Crystal record: Hg2CdZnTe4 (I-4)

Hg2CdZnTe4 was derived from Mg2CdZnTe4 (I-4; itself made from CdTe by substitution) by replacing Mg by Hg.

How was it computed?
r2SCAN: meta-GGA DFT (our DFT code), gave the structure
HSE06: hybrid DFT (VASP), at the r2SCAN geometry

Computing times, on virtual CPUs of a shared AMD EPYC server
Method | k-points | One run
r2SCAN (our DFT code) | 5×5×5 | 1.7 min on 1 CPU
r2SCAN+D4 (our DFT code) | 5×5×5 | 50 s on 1 CPU
mTASK (VASP) | 5×5×5 | not given
HSE06 (VASP) | 3×3×3 | not given
DD-RSH-CAM (VASP) | 3×3×3 | not given
One run is the wall time to compute the 8-atom cell from scratch, at fixed geometry with those k-points, plus any analysis of its bands, orbitals and charges, which differs between methods. One run of DD-RSH-CAM (VASP) leaves out the run for its permittivity.

Spin-orbit coupling is left out of the properties listed below, though the crystal holds Hg and Te. For the thermal conductivity, force constants were fitted to randomly displaced supercells, with k-meshes of their own, for the phonons' Boltzmann equation with three-phonon, four-phonon and isotope scattering. The crystal is perfect, ordered and at its 0 K volume, and conduction and scattering by electrons are left out. With r2SCAN or PBEsol, half of about 90 measured crystals came within a fifth and nine in ten within a factor of 2, not counting the softest and most anharmonic, for which no value is given. Heat that tunnels between modes is added, by Wigner's formula. Where a gap was too narrow for Born charges, long-range dipole forces are left out, which in tests changed a value by up to about 10%. A random alloy can conduct several times less than an ordered one, and tens of times less if its masses differ widely. A learned potential lacks long-range dipole forces, and is typically 10 to 25% from DFT.

Where are the atoms?
The crystal is tetragonal (I-4). Its primitive cell in extended XYZ format, in Å:
8
Lattice="-3.2246 3.2246 6.4487 3.2246 -3.2246 6.4487 3.2246 3.2246 -6.4487" pbc="T T T"
Hg 0 0 6.449
Hg 3.225 0 3.224
Zn 0 0 0
Cd 0 3.225 3.224
Te 1.525 4.917 1.545
Te 1.692 1.7 4.904
Te 1.7 -1.692 7.993
Te 1.532 1.525 -1.545

What does the calculation predict?
Method | Band gap (eV) | Formation energy (eV/atom) | Volume per atom (Å³) | Mean lattice thermal conductivity at 300 K (W/(m K))
r2SCAN | 0.41 | −0.376 | 33.53 | 1.16
HSE06 | 0.82 | n/a | n/a | n/a

In r2SCAN the valence edge is mainly Te p; the conduction edge is mainly Hg s and Te s. PBEsol in our DFT code disagrees on the mean lattice thermal conductivity at 300 K, giving 1.70 W/(m K). LDA in the program Quantum ESPRESSO disagrees on the band gap, giving 0.00 eV.

What is known of its stability?
At 0 K, r2SCAN finds no imaginary vibration at the zone centre.